Relaxed structures: Hf2ZrTiO8

In Hf2ZrTiO8, a fraction x of the Hf atoms was replaced by Ge. Every composition used one cell of 12 atoms with 2 of these sites, and the atoms and the lattice relaxed.

Hf2ZrTiO8 (P2/m), unstable to distortion according to a learned potential, relaxed in PBEsol (GPAW):
{"group": "P2/m", "cell": {"a": 4.77, "b": 3.166, "c": 9.553, "beta": 90.22}, "sites": [["Hf", "2n", 0.4985, 0.5, 0.7414], ["O", "2m", 0.2925, 0, 0.6429], ["O", "2m", 0.3069, 0, 0.1578], ["O", "2n", 0.1851, 0.5, 0.4086], ["O", "2n", 0.1974, 0.5, 0.9002], ["Ti", "1c", 0, 0, 0.5], ["Zr", "1a", 0, 0, 0]]}

HfGeZrTiO8 (Pm), relaxed in PBEsol (GPAW):
{"group": "Pm", "cell": {"a": 4.667, "b": 3.09, "c": 9.375, "beta": 90.55}, "sites": [["Ge", "1b", 0.5006, 0.5, 0.2582], ["Hf", "1b", 0.5015, 0.5, 0.7409], ["O", "1a", 0.2977, 0, 0.8431], ["O", "1a", 0.3108, 0, 0.3507], ["O", "1a", 0.6794, 0, 0.1651], ["O", "1a", 0.7123, 0, 0.6413], ["O", "1b", 0.1825, 0.5, 0.5809], ["O", "1b", 0.2135, 0.5, 0.1158], ["O", "1b", 0.7979, 0.5, 0.3948], ["O", "1b", 0.8009, 0.5, 0.9092], ["Ti", "1a", 0.0012, 0, 0.4882], ["Zr", "1a", 0.0016, 0, 0.0117]]}

Ge2ZrTiO8 (P2/m), relaxed in PBEsol (GPAW):
{"group": "P2/m", "cell": {"a": 4.605, "b": 2.977, "c": 9.218, "beta": 90.63}, "sites": [["Ge", "2n", 0.4997, 0.5, 0.7409], ["O", "2m", 0.3107, 0, 0.3525], ["O", "2m", 0.3143, 0, 0.8352], ["O", "2n", 0.1954, 0.5, 0.5972], ["O", "2n", 0.2125, 0.5, 0.1084], ["Ti", "1c", 0, 0, 0.5], ["Zr", "1a", 0, 0, 0]]}
